Relaxed structures: Ba2F2BrI

One point defect at a time was put into Ba2F2BrI: Br-on-I antisite; Ba vacancy (site 1 of 2); H interstitial. The perfect cell has 24 atoms. Its lattice was held, and the atoms relaxed.

Ba2F2BrI (P4mm), relaxed in r2SCAN+rVV10:
{"group": "P4mm", "cell": {"a": 4.556, "c": 7.802}, "sites": [["Ba", "1a", 0, 0, 0.3532], ["Ba", "1b", 0.5, 0.5, 0.9994], ["Br", "1a", 0, 0, 0.853], ["F", "2c", 0, 0.5, 0.1813], ["I", "1b", 0.5, 0.5, 0.5429]]}

A neutral Br-on-I antisite in Ba2F2BrI (P4mm), 24-atom cell, relaxed in HSE06:
{"group": "I4mm", "cell": {"a": 9.094, "c": 16.312}, "sites": [["Ba", "2a", 0, 0, 0.5006], ["Ba", "2a", 0, 0, 0.9991], ["Ba", "4b", 0, 0.5, 0.4995], ["Ba", "8c", 0.2476, 0.2476, 0.3246], ["Br", "2a", 0, 0, 0.2421], ["Br", "8c", 0.2475, 0.2475, 0.0711], ["F", "8d", 0, 0.25, 0.4103], ["F", "8d", 0, 0.2506, 0.9079], ["I", "2a", 0, 0, 0.7272], ["I", "4b", 0, 0.5, 0.227]]}

A neutral Br-on-I antisite in Ba2F2BrI (P4mm), 24-atom cell, relaxed in PBEsol:
{"group": "I4mm", "cell": {"a": 9.0, "c": 15.687}, "sites": [["Ba", "2a", 0, 0, 0.0022], ["Ba", "2a", 0, 0, 0.5012], ["Ba", "4b", 0, 0.5, 0.4996], ["Ba", "8c", 0.2477, 0.2477, 0.3212], ["Br", "2a", 0, 0, 0.237], ["Br", "8c", 0.2482, 0.2482, 0.0757], ["F", "8d", 0, 0.2494, 0.4096], ["F", "8d", 0, 0.2501, 0.9082], ["I", "2a", 0, 0, 0.7268], ["I", "4b", 0, 0.5, 0.2263]]}

A neutral Br-on-I antisite in Ba2F2BrI (P4mm), 24-atom cell, relaxed in r2SCAN:
{"group": "I4mm", "cell": {"a": 9.145, "c": 15.936}, "sites": [["Ba", "2a", 0, 0, 0.0007], ["Ba", "2a", 0, 0, 0.5006], ["Ba", "4b", 0, 0.5, 0.4992], ["Ba", "8c", 0.2477, 0.2477, 0.3233], ["Br", "2a", 0, 0, 0.2397], ["Br", "8c", 0.248, 0.248, 0.0724], ["F", "8d", 0, 0.2495, 0.4099], ["F", "8d", 0, 0.2504, 0.9082], ["I", "2a", 0, 0, 0.7281], ["I", "4b", 0, 0.5, 0.2277]]}

A neutral Br-on-I antisite in Ba2F2BrI (P4mm), 24-atom cell, relaxed in r2SCAN+rVV10:
{"group": "I4mm", "cell": {"a": 9.112, "c": 15.605}, "sites": [["Ba", "2a", 0, 0, 0.0023], ["Ba", "2a", 0, 0, 0.5007], ["Ba", "4b", 0, 0.5, 0.499], ["Ba", "8c", 0.2477, 0.2477, 0.3212], ["Br", "2a", 0, 0, 0.2371], ["Br", "8c", 0.2483, 0.2483, 0.0751], ["F", "8d", 0, 0.249, 0.4094], ["F", "8d", 0, 0.2501, 0.9083], ["I", "2a", 0, 0, 0.7285], ["I", "4b", 0, 0.5, 0.2278]]}

A neutral Ba vacancy (site 1 of 2) in Ba2F2BrI (P4mm), 24-atom cell, spin-polarized, relaxed in HSE06:
{"group": "I4mm", "cell": {"a": 9.094, "c": 16.312}, "sites": [["Ba", "2a", 0, 0, 0.5075], ["Ba", "4b", 0, 0.5, 0.0091], ["Ba", "8c", 0.2421, 0.2421, 0.84], ["Br", "8c", 0.2499, 0.2499, 0.0799], ["F", "8d", 0, 0.236, 0.4127], ["F", "8d", 0, 0.2825, 0.9108], ["I", "2a", 0, 0, 0.0826], ["I", "2a", 0, 0, 0.7328], ["I", "4b", 0, 0.5, 0.231]]}

A neutral Ba vacancy (site 1 of 2) in Ba2F2BrI (P4mm), 24-atom cell, spin-polarized, relaxed in PBEsol:
{"group": "I4mm", "cell": {"a": 9.0, "c": 15.687}, "sites": [["Ba", "2a", 0, 0, 0.5073], ["Ba", "4b", 0, 0.5, 0.0077], ["Ba", "8c", 0.2425, 0.2425, 0.8351], ["Br", "8c", 0.2482, 0.2482, 0.5857], ["F", "8d", 0, 0.2381, 0.4121], ["F", "8d", 0, 0.2772, 0.9103], ["I", "2a", 0, 0, 0.0896], ["I", "2a", 0, 0, 0.7301], ["I", "4b", 0, 0.5, 0.2308]]}

A neutral Ba vacancy (site 1 of 2) in Ba2F2BrI (P4mm), 24-atom cell, spin-polarized, relaxed in r2SCAN:
{"group": "I4mm", "cell": {"a": 9.145, "c": 15.936}, "sites": [["Ba", "2a", 0, 0, 0.5076], ["Ba", "4b", 0, 0.5, 0.0083], ["Ba", "8c", 0.2423, 0.2423, 0.8385], ["Br", "8c", 0.2488, 0.2488, 0.5808], ["F", "8d", 0, 0.2372, 0.4125], ["F", "8d", 0, 0.279, 0.9113], ["I", "2a", 0, 0, 0.0831], ["I", "2a", 0, 0, 0.7328], ["I", "4b", 0, 0.5, 0.2321]]}

A neutral Ba vacancy (site 1 of 2) in Ba2F2BrI (P4mm), 24-atom cell, spin-polarized, relaxed in r2SCAN+rVV10:
{"group": "I4mm", "cell": {"a": 9.112, "c": 15.605}, "sites": [["Ba", "2a", 0, 0, 0.5077], ["Ba", "4b", 0, 0.5, 0.0073], ["Ba", "8c", 0.2425, 0.2425, 0.8357], ["Br", "8c", 0.2487, 0.2487, 0.5836], ["F", "8d", 0, 0.238, 0.412], ["F", "8d", 0, 0.2756, 0.9113], ["I", "2a", 0, 0, 0.0865], ["I", "2a", 0, 0, 0.7325], ["I", "4b", 0, 0.5, 0.2324]]}

A neutral H interstitial in Ba2F2BrI (P4mm), 24-atom cell, spin-polarized, relaxed in HSE06:
25
Lattice="0 -9.0938 0 -9.0938 0 0 4.5469 4.5469 -8.1558" pbc="T T T"
F -2.273 -4.547 -6.748
F 2.273 -4.547 -6.719
F -4.548 -2.286 -6.711
F 0.001 -2.286 -6.711
F -2.273 0 -6.666
F 2.273 0 -6.688
F -4.548 2.286 -6.711
F 0.001 2.286 -6.711
Ba -2.273 -2.28 -5.361
Ba 2.273 -2.29 -5.36
Ba -2.273 2.28 -5.361
Ba 2.273 2.29 -5.36
I -4.534 -4.547 -3.749
I -0.013 -4.547 -3.749
I -4.545 0 -3.748
I -0.002 0 -3.748
H -6.82 0 -1.827
Br -2.273 -6.821 -1.165
Br -6.82 -6.684 -1.151
Br -6.82 -2.41 -1.151
Br -2.273 -2.273 -1.165
Ba -4.559 0 -0.058
Ba 0.012 0 -0.058
Ba -4.532 -4.547 -0.015
Ba -0.015 -4.547 -0.015

A neutral H interstitial in Ba2F2BrI (P4mm), 24-atom cell, spin-polarized, relaxed in PBEsol:
25
Lattice="0 -9.0005 0 -9.0005 0 0 4.5002 4.5002 -7.8435" pbc="T T T"
F -2.25 -4.5 -6.47
F 2.25 -4.5 -6.457
F -4.495 -2.258 -6.452
F -0.005 -2.258 -6.452
F -4.495 2.258 -6.452
F -0.005 2.258 -6.452
F -2.25 0 -6.42
F 2.25 0 -6.434
Ba -2.25 -2.252 -5.097
Ba 2.25 -2.266 -5.11
Ba -2.25 2.252 -5.097
Ba 2.25 2.266 -5.11
I -4.489 -4.5 -3.592
I -0.011 -4.5 -3.592
I -4.51 0 -3.592
I 0.009 0 -3.592
H -6.75 0 -1.678
Br -2.25 -6.753 -1.19
Br -6.75 -6.625 -1.198
Br -6.75 -2.375 -1.198
Br -2.25 -2.248 -1.19
Ba -4.519 0 -0.061
Ba 0.019 0 -0.061
Ba -4.488 -4.5 -0.027
Ba -0.013 -4.5 -0.027

A neutral H interstitial in Ba2F2BrI (P4mm), 24-atom cell, spin-polarized, relaxed in r2SCAN:
25
Lattice="0 -9.1449 0 -9.1449 0 0 4.5724 4.5724 -7.9678" pbc="T T T"
F -2.286 -4.572 -6.591
F 2.286 -4.572 -6.559
F -4.574 -2.298 -6.556
F 0.002 -2.298 -6.556
F -4.574 2.298 -6.556
F 0.002 2.298 -6.556
F -2.286 0 -6.522
F 2.286 0 -6.534
Ba -2.286 -2.292 -5.223
Ba 2.286 -2.301 -5.215
Ba -2.286 2.292 -5.223
Ba 2.286 2.301 -5.215
I -4.558 -4.572 -3.672
I -0.014 -4.572 -3.672
I -4.566 0 -3.678
I -0.007 0 -3.678
H -6.859 0 -1.738
Br -2.286 -6.86 -1.154
Br -2.286 -2.285 -1.154
Br -6.859 -6.726 -1.146
Br -6.859 -2.419 -1.146
Ba -4.581 0 -0.051
Ba 0.009 0 -0.051
Ba -4.557 -4.572 -0.014
Ba -0.016 -4.572 -0.014

A neutral H interstitial in Ba2F2BrI (P4mm), 24-atom cell, spin-polarized, relaxed in r2SCAN+rVV10:
25
Lattice="0 -9.1123 0 -9.1123 0 0 4.5562 4.5562 -7.8023" pbc="T T T"
F -2.278 -4.556 -6.448
F 2.278 -4.556 -6.418
F -4.559 -2.289 -6.416
F 0.003 -2.289 -6.416
F -2.278 0 -6.386
F 2.278 0 -6.391
F -4.559 2.289 -6.416
F 0.003 2.289 -6.416
Ba -2.278 -2.283 -5.083
Ba 2.278 -2.292 -5.07
Ba -2.278 2.283 -5.083
Ba 2.278 2.292 -5.07
I -4.54 -4.556 -3.595
I -0.016 -4.556 -3.595
I -4.547 0 -3.604
I -0.009 0 -3.604
H -6.834 0 -1.711
Br -2.278 -6.836 -1.171
Br -6.834 -6.699 -1.164
Br -6.834 -2.413 -1.164
Br -2.278 -2.276 -1.171
Ba -4.54 -4.556 -0.013
Ba -0.016 -4.556 -0.013
Ba -4.563 0 -0.047
Ba 0.007 0 -0.047
